Relaxed structures: WTi2Si2C5

In WTi2Si2C5, one C atom in 20 (site 3 of 5) was replaced by B, N or Ge. All runs used one cell of 40 atoms, in which the atoms and the lattice relaxed.

WTi2Si2C5 (R3m), relaxed in HSE06:
{"group": "R3m", "cell": {"a": 3.169, "c": 40.822}, "sites": [["C", "3a", 0, 0, 0.1981], ["C", "3a", 0, 0, 0.3997], ["C", "3a", 0, 0, 0.601], ["C", "3a", 0, 0, 0.804], ["C", "3a", 0, 0, 0.9952], ["Si", "3a", 0, 0, 0.152], ["Si", "3a", 0, 0, 0.9488], ["Ti", "3a", 0, 0, 0.348], ["Ti", "3a", 0, 0, 0.5505], ["W", "3a", 0, 0, 0.7527]]}

WTi2Si2C5 (R3m), relaxed in HSE12s:
{"group": "R3m", "cell": {"a": 3.165, "c": 40.72}, "sites": [["C", "3a", 0, 0, 0.0048], ["C", "3a", 0, 0, 0.196], ["C", "3a", 0, 0, 0.399], ["C", "3a", 0, 0, 0.6002], ["C", "3a", 0, 0, 0.8019], ["Si", "3a", 0, 0, 0.0512], ["Si", "3a", 0, 0, 0.8479], ["Ti", "3a", 0, 0, 0.4496], ["Ti", "3a", 0, 0, 0.6521], ["W", "3a", 0, 0, 0.2473]]}

B substituting for C (site 3 of 5) in WTi2Si2C5 (R3m), 1 in 20, relaxed in r2SCAN:
{"group": "R3m", "cell": {"a": 6.371, "c": 41.105}, "sites": [["B", "3a", 0, 0, 0.6981], ["C", "3a", 0, 0, 0.1011], ["C", "3a", 0, 0, 0.3034], ["C", "3a", 0, 0, 0.496], ["C", "3a", 0, 0, 0.8994], ["C", "9b", 0.0004, 0.5002, 0.8999], ["C", "9b", 0.0008, 0.5004, 0.6973], ["C", "9b", 0.0012, 0.5006, 0.1021], ["C", "9b", 0.167, 0.3341, 0.8287], ["C", "9b", 0.1684, 0.3368, 0.6361], ["Si", "3a", 0, 0, 0.4495], ["Si", "3a", 0, 0, 0.6506], ["Si", "9b", 0, 0.5, 0.4489], ["Si", "9b", 0.1667, 0.3334, 0.9854], ["Ti", "3a", 0, 0, 0.0498], ["Ti", "3a", 0, 0, 0.8479], ["Ti", "9b", 0.001, 0.5005, 0.8483], ["Ti", "9b", 0.0083, 0.5042, 0.0513], ["W", "3a", 0, 0, 0.2526], ["W", "9b", 0.1672, 0.3343, 0.586]]}

B substituting for C (site 3 of 5) in WTi2Si2C5 (R3m), 1 in 20, relaxed in PBEsol:
{"group": "R3m", "cell": {"a": 6.339, "c": 41.023}, "sites": [["B", "3a", 0, 0, 0.1979], ["C", "3a", 0, 0, 0.3991], ["C", "3a", 0, 0, 0.601], ["C", "3a", 0, 0, 0.8033], ["C", "3a", 0, 0, 0.996], ["C", "9b", 0.0003, 0.5002, 0.3997], ["C", "9b", 0.0005, 0.5002, 0.1974], ["C", "9b", 0.0011, 0.5006, 0.6021], ["C", "9b", 0.1671, 0.3341, 0.3286], ["C", "9b", 0.1685, 0.3371, 0.136], ["Si", "3a", 0, 0, 0.1503], ["Si", "3a", 0, 0, 0.9495], ["Si", "9b", 0.1667, 0.3334, 0.2821], ["Si", "9b", 0.1667, 0.3335, 0.4854], ["Ti", "3a", 0, 0, 0.348], ["Ti", "3a", 0, 0, 0.55], ["Ti", "9b", 0.0011, 0.5006, 0.3484], ["Ti", "9b", 0.009, 0.5045, 0.5516], ["W", "3a", 0, 0, 0.7526], ["W", "9b", 0.1672, 0.3344, 0.086]]}

B substituting for C (site 3 of 5) in WTi2Si2C5 (R3m), 1 in 20, relaxed in HSE06:
{"group": "R3m", "cell": {"a": 6.351, "c": 40.977}, "sites": [["B", "3a", 0, 0, 0.8017], ["C", "3a", 0, 0, 0.0039], ["C", "3a", 0, 0, 0.1967], ["C", "3a", 0, 0, 0.399], ["C", "3a", 0, 0, 0.6006], ["C", "9b", 0.0006, 0.5003, 0.0045], ["C", "9b", 0.0034, 0.5017, 0.1973], ["C", "9b", 0.1669, 0.3339, 0.9335], ["C", "9b", 0.1672, 0.3343, 0.136], ["C", "9b", 0.1672, 0.3345, 0.7313], ["Si", "3a", 0, 0, 0.0505], ["Si", "3a", 0, 0, 0.8493], ["Si", "9b", 0, 0.5, 0.848], ["Si", "9b", 0.1667, 0.3334, 0.3845], ["Ti", "3a", 0, 0, 0.4503], ["Ti", "3a", 0, 0, 0.6521], ["Ti", "9b", 0.1671, 0.3343, 0.9851], ["Ti", "9b", 0.171, 0.342, 0.782], ["W", "3a", 0, 0, 0.2474], ["W", "9b", 0.0007, 0.5004, 0.2474]]}

B substituting for C (site 3 of 5) in WTi2Si2C5 (R3m), 1 in 20, relaxed in HSE12s:
{"group": "R3m", "cell": {"a": 6.343, "c": 40.877}, "sites": [["B", "3a", 0, 0, 0.8016], ["C", "3a", 0, 0, 0.0038], ["C", "3a", 0, 0, 0.1966], ["C", "3a", 0, 0, 0.3991], ["C", "3a", 0, 0, 0.6005], ["C", "9b", 0.0006, 0.5003, 0.0045], ["C", "9b", 0.0035, 0.5018, 0.1973], ["C", "9b", 0.167, 0.3339, 0.9334], ["C", "9b", 0.1672, 0.3345, 0.136], ["C", "9b", 0.1672, 0.3345, 0.7313], ["Si", "3a", 0, 0, 0.0505], ["Si", "3a", 0, 0, 0.8493], ["Si", "9b", 0, 0.5, 0.8479], ["Si", "9b", 0.1667, 0.3335, 0.3845], ["Ti", "3a", 0, 0, 0.4504], ["Ti", "3a", 0, 0, 0.6522], ["Ti", "9b", 0.1671, 0.3343, 0.9851], ["Ti", "9b", 0.1712, 0.3424, 0.7821], ["W", "3a", 0, 0, 0.2474], ["W", "9b", 0.0008, 0.5004, 0.2474]]}

N substituting for C (site 3 of 5) in WTi2Si2C5 (R3m), 1 in 20, relaxed in r2SCAN:
{"group": "R3m", "cell": {"a": 6.341, "c": 40.903}, "sites": [["C", "3a", 0, 0, 0.1013], ["C", "3a", 0, 0, 0.3045], ["C", "3a", 0, 0, 0.4944], ["C", "3a", 0, 0, 0.8995], ["C", "9b", 0.0006, 0.5003, 0.4948], ["C", "9b", 0.0008, 0.5004, 0.3051], ["C", "9b", 0.1668, 0.3336, 0.2325], ["C", "9b", 0.1671, 0.3342, 0.4338], ["C", "9b", 0.1675, 0.335, 0.032], ["N", "3a", 0, 0, 0.6969], ["Si", "3a", 0, 0, 0.4483], ["Si", "3a", 0, 0, 0.6517], ["Si", "9b", 0.1667, 0.3334, 0.7821], ["Si", "9b", 0.1671, 0.3342, 0.9857], ["Ti", "3a", 0, 0, 0.0513], ["Ti", "3a", 0, 0, 0.848], ["Ti", "9b", 0.1669, 0.3338, 0.181], ["Ti", "9b", 0.1685, 0.3369, 0.3834], ["W", "3a", 0, 0, 0.253], ["W", "9b", 0.001, 0.5005, 0.2532]]}

N substituting for C (site 3 of 5) in WTi2Si2C5 (R3m), 1 in 20, relaxed in PBEsol:
{"group": "R3m", "cell": {"a": 6.311, "c": 40.821}, "sites": [["C", "3a", 0, 0, 0.1013], ["C", "3a", 0, 0, 0.3044], ["C", "3a", 0, 0, 0.4944], ["C", "3a", 0, 0, 0.8994], ["C", "9b", 0.0005, 0.5002, 0.4949], ["C", "9b", 0.0006, 0.5003, 0.3049], ["C", "9b", 0.1668, 0.3336, 0.2324], ["C", "9b", 0.1671, 0.3343, 0.4337], ["C", "9b", 0.1674, 0.3349, 0.0321], ["N", "3a", 0, 0, 0.697], ["Si", "3a", 0, 0, 0.4482], ["Si", "3a", 0, 0, 0.6517], ["Si", "9b", 0.1667, 0.3334, 0.782], ["Si", "9b", 0.1671, 0.3342, 0.9856], ["Ti", "3a", 0, 0, 0.0514], ["Ti", "3a", 0, 0, 0.8482], ["Ti", "9b", 0.167, 0.334, 0.1812], ["Ti", "9b", 0.1687, 0.3373, 0.3836], ["W", "3a", 0, 0, 0.2531], ["W", "9b", 0.0008, 0.5004, 0.2533]]}

N substituting for C (site 3 of 5) in WTi2Si2C5 (R3m), 1 in 20, relaxed in HSE06 (doubtful: the cells may differ in a second way, such as a distortion that only some of them made, so their differences needn't come from the stated change):
{"group": "R3m", "cell": {"a": 6.315, "c": 40.812}, "sites": [["C", "3a", 0, 0, 0.0062], ["C", "3a", 0, 0, 0.195], ["C", "3a", 0, 0, 0.3985], ["C", "3a", 0, 0, 0.5983], ["C", "9b", 0.0008, 0.5004, 0.8009], ["C", "9b", 0.0016, 0.5008, 0.3999], ["C", "9b", 0.1668, 0.3336, 0.5282], ["C", "9b", 0.1686, 0.3372, 0.3384], ["C", "9b", 0.1692, 0.3384, 0.9353], ["N", "3a", 0, 0, 0.8031], ["Si", "3a", 0, 0, 0.052], ["Si", "3a", 0, 0, 0.8485], ["Si", "9b", 0.0011, 0.5005, 0.8476], ["Si", "9b", 0.1668, 0.3337, 0.3844], ["Ti", "3a", 0, 0, 0.4482], ["Ti", "3a", 0, 0, 0.651], ["Ti", "9b", 0.0027, 0.5013, 0.6527], ["Ti", "9b", 0.0039, 0.5019, 0.45], ["W", "3a", 0, 0, 0.2462], ["W", "9b", 0.1702, 0.3404, 0.5804]]}

N substituting for C (site 3 of 5) in WTi2Si2C5 (R3m), 1 in 20, relaxed in HSE12s (doubtful: the cells may differ in a second way, such as a distortion that only some of them made, so their differences needn't come from the stated change):
{"group": "R3m", "cell": {"a": 6.307, "c": 40.7}, "sites": [["C", "3a", 0, 0, 0.4016], ["C", "3a", 0, 0, 0.6015], ["C", "3a", 0, 0, 0.805], ["C", "3a", 0, 0, 0.9939], ["C", "9b", 0.0005, 0.5002, 0.8051], ["C", "9b", 0.0035, 0.5018, 0.995], ["C", "9b", 0.0047, 0.5023, 0.3982], ["C", "9b", 0.1671, 0.3343, 0.5324], ["C", "9b", 0.1674, 0.3349, 0.9335], ["N", "3a", 0, 0, 0.1969], ["Si", "3a", 0, 0, 0.1516], ["Si", "3a", 0, 0, 0.948], ["Si", "9b", 0.0003, 0.5001, 0.9489], ["Si", "9b", 0.1672, 0.3344, 0.4858], ["Ti", "3a", 0, 0, 0.3488], ["Ti", "3a", 0, 0, 0.5517], ["Ti", "9b", 0.168, 0.3359, 0.6806], ["Ti", "9b", 0.1687, 0.3374, 0.8833], ["W", "3a", 0, 0, 0.7537], ["W", "9b", 0.0063, 0.5032, 0.753]]}

Ge substituting for C (site 3 of 5) in WTi2Si2C5 (R3m), 1 in 20, relaxed in r2SCAN:
{"group": "R3m", "cell": {"a": 6.395, "c": 41.61}, "sites": [["C", "3a", 0, 0, 0.3985], ["C", "3a", 0, 0, 0.6015], ["C", "3a", 0, 0, 0.8037], ["C", "3a", 0, 0, 0.9969], ["C", "9b", 0.0011, 0.5005, 0.1975], ["C", "9b", 0.0011, 0.5005, 0.6038], ["C", "9b", 0.0057, 0.5028, 0.3993], ["C", "9b", 0.1674, 0.3349, 0.3292], ["C", "9b", 0.174, 0.3481, 0.135], ["Ge", "3a", 0, 0, 0.1934], ["Si", "3a", 0, 0, 0.138], ["Si", "3a", 0, 0, 0.9512], ["Si", "9b", 0.1671, 0.3342, 0.2834], ["Si", "9b", 0.1674, 0.3349, 0.4857], ["Ti", "3a", 0, 0, 0.348], ["Ti", "3a", 0, 0, 0.5502], ["Ti", "9b", 0.0013, 0.5007, 0.3485], ["Ti", "9b", 0.0363, 0.5182, 0.5543], ["W", "3a", 0, 0, 0.7527], ["W", "9b", 0.0005, 0.5002, 0.7518]]}

Ge substituting for C (site 3 of 5) in WTi2Si2C5 (R3m), 1 in 20, relaxed in PBEsol:
{"group": "R3m", "cell": {"a": 6.352, "c": 41.588}, "sites": [["C", "3a", 0, 0, 0.3984], ["C", "3a", 0, 0, 0.6016], ["C", "3a", 0, 0, 0.804], ["C", "3a", 0, 0, 0.9967], ["C", "9b", 0.0006, 0.5003, 0.6038], ["C", "9b", 0.0012, 0.5006, 0.1979], ["C", "9b", 0.0075, 0.5037, 0.3989], ["C", "9b", 0.1672, 0.3345, 0.3292], ["C", "9b", 0.1749, 0.3498, 0.1351], ["Ge", "3a", 0, 0, 0.1916], ["Si", "3a", 0, 0, 0.1357], ["Si", "3a", 0, 0, 0.9511], ["Si", "9b", 0.1672, 0.3344, 0.2835], ["Si", "9b", 0.1676, 0.3352, 0.486], ["Ti", "3a", 0, 0, 0.3483], ["Ti", "3a", 0, 0, 0.5508], ["Ti", "9b", 0.0007, 0.5004, 0.3486], ["Ti", "9b", 0.034, 0.517, 0.5546], ["W", "3a", 0, 0, 0.7532], ["W", "9b", 0.0013, 0.5006, 0.7519]]}

Ge substituting for C (site 3 of 5) in WTi2Si2C5 (R3m), 1 in 20, relaxed in HSE06:
{"group": "R3m", "cell": {"a": 6.378, "c": 41.483}, "sites": [["C", "3a", 0, 0, 0.0028], ["C", "3a", 0, 0, 0.1964], ["C", "3a", 0, 0, 0.3987], ["C", "3a", 0, 0, 0.6019], ["C", "9b", 0.0021, 0.5011, 0.0041], ["C", "9b", 0.0143, 0.5072, 0.1985], ["C", "9b", 0.1671, 0.3343, 0.1358], ["C", "9b", 0.1673, 0.3345, 0.7295], ["C", "9b", 0.169, 0.338, 0.9338], ["Ge", "3a", 0, 0, 0.8063], ["Si", "3a", 0, 0, 0.0487], ["Si", "3a", 0, 0, 0.8616], ["Si", "9b", 0.0008, 0.5004, 0.05], ["Si", "9b", 0.0017, 0.5009, 0.8478], ["Ti", "3a", 0, 0, 0.4499], ["Ti", "3a", 0, 0, 0.6523], ["Ti", "9b", 0.1675, 0.335, 0.9847], ["Ti", "9b", 0.1854, 0.3708, 0.779], ["W", "3a", 0, 0, 0.2474], ["W", "9b", 0.0012, 0.5006, 0.2483]]}

Ge substituting for C (site 3 of 5) in WTi2Si2C5 (R3m), 1 in 20, relaxed in HSE12s:
{"group": "R3m", "cell": {"a": 6.371, "c": 41.384}, "sites": [["C", "3a", 0, 0, 0.0028], ["C", "3a", 0, 0, 0.1964], ["C", "3a", 0, 0, 0.3988], ["C", "3a", 0, 0, 0.6017], ["C", "9b", 0.0021, 0.501, 0.004], ["C", "9b", 0.0142, 0.5071, 0.1985], ["C", "9b", 0.1672, 0.3344, 0.7295], ["C", "9b", 0.1672, 0.3345, 0.1358], ["C", "9b", 0.169, 0.338, 0.9337], ["Ge", "3a", 0, 0, 0.8061], ["Si", "3a", 0, 0, 0.0487], ["Si", "3a", 0, 0, 0.8614], ["Si", "9b", 0.0008, 0.5004, 0.0499], ["Si", "9b", 0.0017, 0.5009, 0.8478], ["Ti", "3a", 0, 0, 0.45], ["Ti", "3a", 0, 0, 0.6523], ["Ti", "9b", 0.1675, 0.335, 0.9848], ["Ti", "9b", 0.1858, 0.3717, 0.779], ["W", "3a", 0, 0, 0.2475], ["W", "9b", 0.001, 0.5005, 0.2484]]}
